Relaxed structures: LaTe

Biaxial strain was applied to LaTe in the (110) plane. Positive strain is tensile. The atoms and the rest of the lattice relaxed, so that the only stress is the imposed one.

LaTe (Fm-3m), unstable to distortion according to a learned potential, relaxed in r2SCAN (VASP):
{"group": "Fm-3m", "cell": {"a": 6.491}, "sites": [["La", "4a", 0, 0, 0], ["Te", "4b", 0, 0, 0.5]]}

LaTe (Fm-3m), unstable to distortion according to a learned potential, relaxed in WC (SIESTA):
{"group": "Fm-3m", "cell": {"a": 6.419}, "sites": [["La", "4a", 0, 0, 0], ["Te", "4b", 0, 0, 0.5]]}

LaTe (Fm-3m), -1.5% biaxial strain in the (110) plane, relaxed in r2SCAN (VASP):
{"group": "Immm", "cell": {"a": 4.521, "b": 4.655, "c": 6.394}, "sites": [["La", "2a", 0, 0, 0], ["Te", "2c", 0, 0, 0.5]]}

LaTe (Fm-3m), -1.5% biaxial strain in the (110) plane, relaxed in PBEsol (VASP):
{"group": "Immm", "cell": {"a": 4.45, "b": 4.586, "c": 6.294}, "sites": [["La", "2a", 0, 0, 0], ["Te", "2c", 0, 0, 0.5]]}

LaTe (Fm-3m), -1.5% biaxial strain in the (110) plane, relaxed in WC (SIESTA):
{"group": "Immm", "cell": {"a": 4.471, "b": 4.605, "c": 6.323}, "sites": [["La", "2a", 0, 0, 0], ["Te", "2c", 0, 0, 0.5]]}

LaTe (Fm-3m), -0.75% biaxial strain in the (110) plane, relaxed in r2SCAN (VASP):
{"group": "Immm", "cell": {"a": 4.555, "b": 4.624, "c": 6.442}, "sites": [["La", "2a", 0, 0, 0], ["Te", "2c", 0, 0, 0.5]]}

LaTe (Fm-3m), -0.75% biaxial strain in the (110) plane, relaxed in PBEsol (VASP):
{"group": "Immm", "cell": {"a": 4.484, "b": 4.552, "c": 6.341}, "sites": [["La", "2a", 0, 0, 0], ["Te", "2c", 0, 0, 0.5]]}

LaTe (Fm-3m), -0.75% biaxial strain in the (110) plane, relaxed in WC (SIESTA):
{"group": "Immm", "cell": {"a": 4.505, "b": 4.572, "c": 6.371}, "sites": [["La", "2a", 0, 0, 0], ["Te", "2c", 0, 0, 0.5]]}

LaTe (Fm-3m), +0.75% biaxial strain in the (110) plane, relaxed in r2SCAN (VASP):
{"group": "Immm", "cell": {"a": 4.558, "b": 4.624, "c": 6.54}, "sites": [["La", "2a", 0, 0, 0], ["Te", "2c", 0, 0, 0.5]]}

LaTe (Fm-3m), +0.75% biaxial strain in the (110) plane, relaxed in PBEsol (VASP):
{"group": "Immm", "cell": {"a": 4.486, "b": 4.552, "c": 6.437}, "sites": [["La", "2a", 0, 0, 0], ["Te", "2c", 0, 0, 0.5]]}

LaTe (Fm-3m), +0.75% biaxial strain in the (110) plane, relaxed in WC (SIESTA):
{"group": "Immm", "cell": {"a": 4.506, "b": 4.573, "c": 6.468}, "sites": [["La", "2a", 0, 0, 0], ["Te", "2c", 0, 0, 0.5]]}

LaTe (Fm-3m), +1.5% biaxial strain in the (110) plane, relaxed in r2SCAN (VASP):
{"group": "Immm", "cell": {"a": 4.527, "b": 4.659, "c": 6.588}, "sites": [["La", "2a", 0, 0, 0], ["Te", "2c", 0, 0, 0.5]]}

LaTe (Fm-3m), +1.5% biaxial strain in the (110) plane, relaxed in PBEsol (VASP):
{"group": "Immm", "cell": {"a": 4.454, "b": 4.586, "c": 6.485}, "sites": [["La", "2a", 0, 0, 0], ["Te", "2c", 0, 0, 0.5]]}

LaTe (Fm-3m), +1.5% biaxial strain in the (110) plane, relaxed in WC (SIESTA):
{"group": "Immm", "cell": {"a": 4.475, "b": 4.607, "c": 6.516}, "sites": [["La", "2a", 0, 0, 0], ["Te", "2c", 0, 0, 0.5]]}

LaTe (Fm-3m), +1.5% biaxial strain in the (110) plane, other dimensions held, relaxed in r2SCAN (VASP):
{"group": "Immm", "cell": {"a": 4.59, "b": 4.659, "c": 6.588}, "sites": [["La", "2a", 0, 0, 0], ["Te", "2c", 0, 0, 0.5]]}

LaTe (Fm-3m), +1.5% biaxial strain in the (110) plane, other dimensions held, relaxed in PBEsol (VASP):
{"group": "Immm", "cell": {"a": 4.518, "b": 4.586, "c": 6.485}, "sites": [["La", "2a", 0, 0, 0], ["Te", "2c", 0, 0, 0.5]]}

LaTe (Fm-3m), +1.5% biaxial strain in the (110) plane, other dimensions held, relaxed in WC (SIESTA):
{"group": "Immm", "cell": {"a": 4.539, "b": 4.607, "c": 6.516}, "sites": [["La", "2a", 0, 0, 0], ["Te", "2c", 0, 0, 0.5]]}
